Relaxed structures: Mn3Cu3Se8

One point defect at a time was put into Mn3Cu3Se8: Cu vacancy (6-fold site); Cu vacancy (4-fold site); Mn-on-Cu antisite (4-fold site). The perfect cell has 28 atoms. Its lattice was held, and the atoms relaxed.

Mn3Cu3Se8 (R-3m), spin-polarized, relaxed in r2SCAN:
{"group": "R-3m", "cell": {"a": 7.334, "c": 18.032}, "sites": [["Cu", "3a", 0, 0, 0], ["Cu", "6c", 0, 0, 0.3783], ["Mn", "9d", 0, 0.5, 0.5], ["Se", "6c", 0, 0, 0.2447], ["Se", "18h", 0.0206, 0.5103, 0.7531]]}

A neutral Cu vacancy (6-fold site) in Mn3Cu3Se8 (R-3m), 28-atom cell, spin-polarized, relaxed in r2SCAN:
{"group": "R-3m", "cell": {"a": 7.334, "c": 36.065}, "sites": [["Cu", "3b", 0, 0, 0.5], ["Cu", "6c", 0, 0, 0.1895], ["Cu", "6c", 0, 0, 0.3071], ["Mn", "18h", 0.003, 0.5015, 0.7484], ["Se", "6c", 0, 0, 0.1214], ["Se", "6c", 0, 0, 0.3762], ["Se", "18h", 0.0223, 0.5111, 0.1228], ["Se", "18h", 0.0232, 0.5116, 0.6243]]}

A neutral Cu vacancy (6-fold site) in Mn3Cu3Se8 (R-3m), 28-atom cell, spin-polarized, relaxed in PBEsol:
{"group": "R-3m", "cell": {"a": 7.061, "c": 35.993}, "sites": [["Cu", "3b", 0, 0, 0.5], ["Cu", "6c", 0, 0, 0.1876], ["Cu", "6c", 0, 0, 0.3102], ["Mn", "18h", 0.0034, 0.5017, 0.7486], ["Se", "6c", 0, 0, 0.1207], ["Se", "6c", 0, 0, 0.3776], ["Se", "18h", 0.0235, 0.5117, 0.122], ["Se", "18h", 0.0281, 0.514, 0.6239]]}

A neutral Cu vacancy (4-fold site) in Mn3Cu3Se8 (R-3m), 28-atom cell, spin-polarized, relaxed in r2SCAN:
27
Lattice="-3.6668 6.351 0 7.3335 0 0 0 -4.234 -12.0216" pbc="T T T"
Cu 0 0 -11.199
Se 0 -2.249 -10.477
Se -1.948 1.125 -10.477
Se 1.948 1.125 -10.477
Se 3.667 -2.117 -10.398
Mn 3.667 0.017 -9.012
Mn -1.848 3.167 -9.012
Mn 1.848 3.167 -9.012
Se 3.667 2.117 -7.645
Se 1.959 -1.131 -7.545
Se 5.375 -1.131 -7.545
Se 0 2.262 -7.545
Cu 0 0 -6.823
Cu 0 4.234 -5.917
Se 3.667 -0.117 -4.417
Se 0 0 -4.406
Se -1.732 3.234 -4.417
Se 1.732 3.234 -4.417
Mn 0 2.158 -3.033
Mn -1.798 5.272 -3.033
Mn 1.798 5.272 -3.033
Se 1.716 0.991 -1.588
Se 5.618 0.991 -1.588
Se 0 4.234 -1.587
Se 3.667 4.37 -1.588
Cu 3.667 2.117 -0.81
Cu 0 0 -0.023

A neutral Cu vacancy (4-fold site) in Mn3Cu3Se8 (R-3m), 28-atom cell, spin-polarized, relaxed in PBEsol:
27
Lattice="-3.5306 6.1152 0 7.0613 0 0 0 -4.0768 -11.9976" pbc="T T T"
Cu 0 0 -11.268
Se 0 -2.171 -10.411
Se 3.531 -2.038 -10.363
Se -1.88 1.086 -10.411
Se 1.88 1.086 -10.411
Mn 3.531 0.014 -8.993
Mn -1.777 3.051 -8.993
Mn 1.777 3.051 -8.993
Se 1.904 -1.099 -7.559
Se 5.157 -1.099 -7.559
Se 3.531 2.038 -7.627
Se 0 2.198 -7.559
Cu 0 0 -6.773
Cu 0 4.077 -5.885
Se 3.531 -0.066 -4.393
Se 0 0 -4.389
Se -1.708 3.09 -4.393
Se 1.708 3.09 -4.393
Mn 0 2.071 -3.042
Mn -1.737 5.08 -3.042
Mn 1.737 5.08 -3.042
Se 0 4.077 -1.65
Se 1.638 0.946 -1.602
Se 5.423 0.946 -1.602
Se 3.531 4.224 -1.602
Cu 3.531 2.038 -0.756
Cu 0 0 -0.001

A neutral Mn-on-Cu antisite (4-fold site) in Mn3Cu3Se8 (R-3m), 28-atom cell, spin-polarized, relaxed in r2SCAN:
28
Lattice="-3.6668 6.351 0 7.3335 0 0 0 -4.234 -12.0216" pbc="T T T"
Cu 3.667 2.117 -11.999
Cu 0 0 -11.207
Se 0 -2.241 -10.467
Se -1.941 1.121 -10.467
Se 1.941 1.121 -10.467
Se 3.667 -2.117 -10.449
Mn 1.855 -3.163 -9.044
Mn 5.479 -3.163 -9.044
Mn 3.667 -0.024 -9.044
Se 3.667 2.117 -7.665
Se 1.942 -1.121 -7.589
Se 5.391 -1.121 -7.589
Se 0 2.243 -7.589
Cu 0 0 -6.825
Cu 3.667 -2.117 -6.064
Mn 3.667 2.117 -5.204
Se 3.667 -0.174 -4.444
Se 0 0 -4.415
Se -1.683 3.262 -4.444
Se 1.683 3.262 -4.444
Mn 0 2.089 -2.958
Mn -1.858 5.307 -2.958
Mn 1.858 5.307 -2.958
Se 0 4.234 -1.575
Se 1.722 0.994 -1.526
Se 5.611 0.994 -1.526
Se 3.667 4.362 -1.526
Cu 3.667 2.117 -0.824

A neutral Mn-on-Cu antisite (4-fold site) in Mn3Cu3Se8 (R-3m), 28-atom cell, spin-polarized, relaxed in PBEsol:
28
Lattice="-3.5306 6.1152 0 7.0613 0 0 0 -4.0768 -11.9976" pbc="T T T"
Cu 3.531 2.038 -11.979
Cu 0 0 -11.26
Se 0 -2.169 -10.408
Se 3.531 -2.038 -10.377
Se -1.879 1.085 -10.408
Se 1.879 1.085 -10.408
Mn 1.776 -3.051 -9.02
Mn 5.285 -3.051 -9.02
Mn 3.531 -0.013 -9.02
Se 3.531 2.038 -7.666
Se 1.885 -1.088 -7.602
Se 5.177 -1.088 -7.602
Se 0 2.176 -7.602
Cu 0 0 -6.743
Cu 3.531 -2.038 -6.028
Mn 3.531 2.038 -5.264
Se 3.531 -0.152 -4.412
Se 0 0 -4.356
Se -1.634 3.133 -4.412
Se 1.634 3.133 -4.412
Mn 1.74 -1.005 -2.964
Mn 5.321 -1.005 -2.964
Mn 0 2.01 -2.964
Se 1.648 0.951 -1.568
Se 5.414 0.951 -1.568
Se 0 4.077 -1.632
Se 3.531 4.213 -1.568
Cu 3.531 2.038 -0.74
